Triclinic Mg2La12InPb from first principles

This crystal was built from MgLa6In (Cm; itself made from Ca3Mg by substitution) by replacing 50% of the In by Pb in an ordered pattern.

The DFT code relaxed the cell in PBE, with the DFT code's soft PAW datasets, plane waves to 420 eV, Gaussian smearing of 0.1 eV. A copy was also relaxed with the machine-learned potential PET-OMat-S and r2SCAN.

Computing times, on virtual CPUs of a shared Intel Xeon (Granite Rapids) server
Method | k-points | One run
PBE | 5×5×3 | 3.4 min on 6 CPUs
r2SCAN | 5×5×3 | 2.1 min on 8 CPUs
PET-OMat-S | n/a | under 1 s on 1 CPU
One run is the wall time to compute the 16-atom cell from scratch, at fixed geometry with those k-points, plus any analysis of its bands, orbitals and charges, which differs between methods.

The density of states is a broadened average over interpolated bands, and can be 20% or more from the value at the Fermi level itself. The k-mesh alone can make changes of about 3% in the density of states, so its trend here is hardly resolved.

The crystal is triclinic (P1). Its primitive cell in extended XYZ format, in Å:
16
Lattice="6.5751 1.8767 -0.0503 -0.0022 7.5142 0.0065 0.8643 -1.8695 10.975" pbc="T T T"
Mg 1.787 5.67 9.146
Mg 1.782 1.857 9.135
Pb 4.658 1.956 3.69
In 4.66 5.565 3.69
La 6.12 7.501 0.752
La 6.135 3.748 0.787
La 0.865 5.638 4.056
La 0.986 1.888 4.076
La 2.811 7.507 1.6
La 2.761 3.768 1.526
La 3.357 -0.019 6.206
La 3.335 3.786 6.272
La 4.63 0.021 9.496
La 4.616 3.757 9.503
La 6.44 1.881 6.886
La 6.458 5.644 6.95

Formation energy (eV/atom): PBE gives −0.156, PET-OMat-S gives −0.155, r2SCAN gives −0.210
Volume per atom (Å³): PBE gives 33.92, PET-OMat-S gives 34.05, r2SCAN gives 33.92
Bulk modulus (GPa): PET-OMat-S gives 31
Density of states within 0.4 eV of E_F (states/eV per atom): PBE gives 1.34, r2SCAN gives 1.18

It has no band gap in PBE, and the states at the Fermi level are mainly La d.

At 0 K, PET-OMat-S finds no imaginary vibration in a supercell of 64 atoms.